Crystal record: Hf5C4N (R-3m)

The starting structure is that of HfC (Fm-3m), with 1/5 of the C replaced by N in one ordered arrangement.

Method
VASP relaxed the cell in r2SCAN, with PBE PAW potentials (C, N, Hf_pv), a 520 eV cutoff, Gaussian smearing of 0.1 eV. A copy was also relaxed with PBEsol (VASP) and the machine-learned potential MACE-MPA-0.

Computing times, on virtual CPUs of a shared Intel Xeon server
Method | k-points | One run
r2SCAN (VASP) | 10×10×10 | 5 min on 2 CPUs
PBEsol (VASP) | 10×10×10 | 4.5 min on 1 CPU
r2SCAN+rVV10 (VASP) | 10×10×10 | 9 min on 2 CPUs
MACE-MPA-0 | n/a | under 1 s on 1 CPU
One run is the wall time to compute the 10-atom cell from scratch, at fixed geometry with those k-points, plus any analysis of its bands, orbitals and charges, which differs between methods.

The formation energy's elemental references include diamond-cubic C. The density of states is a broadened average over interpolated bands, and can be 20% or more from the value at the Fermi level itself. The k-mesh alone can make changes of about 3% in the density of states, so its trend here is hardly resolved.

Structure
The crystal is trigonal (R-3m). Its primitive cell in JSON:
{"lattice_angstrom": [[-3.2647, 0.0, 0.0], [1.6324, -2.8273, 0.0], [-1.6324, 0.9424, 13.2986]], "species": ["C", "C", "C", "C", "N", "Hf", "Hf", "Hf", "Hf", "Hf"], "fractional": [[0.2996, 0.7004, 0.1013], [0.8984, 0.1016, 0.3048], [0.1016, 0.8984, 0.6952], [0.7004, 0.2996, 0.8987], [0.5, 0.5, 0.5], [0.0, 0.0, 0.0], [0.6005, 0.3995, 0.1985], [0.2009, 0.7991, 0.3973], [0.7991, 0.2009, 0.6027], [0.3995, 0.6005, 0.8015]]}

Stability
At 0 K, MACE-MPA-0 finds no imaginary vibration in a supercell of 40 atoms.

Properties
Method | Formation energy (eV/atom) | Volume per atom (Å³) | Bulk modulus (GPa) | Density of states at E_F (states/eV per atom)
r2SCAN | −1.388 | 12.28 | n/a | 0.14
PBEsol | −1.257 | 12.06 | n/a | 0.16
MACE-MPA-0 | −1.221 | 12.37 | 279 | n/a

It has no band gap in r2SCAN, and the states at the Fermi level are mainly Hf d and C p.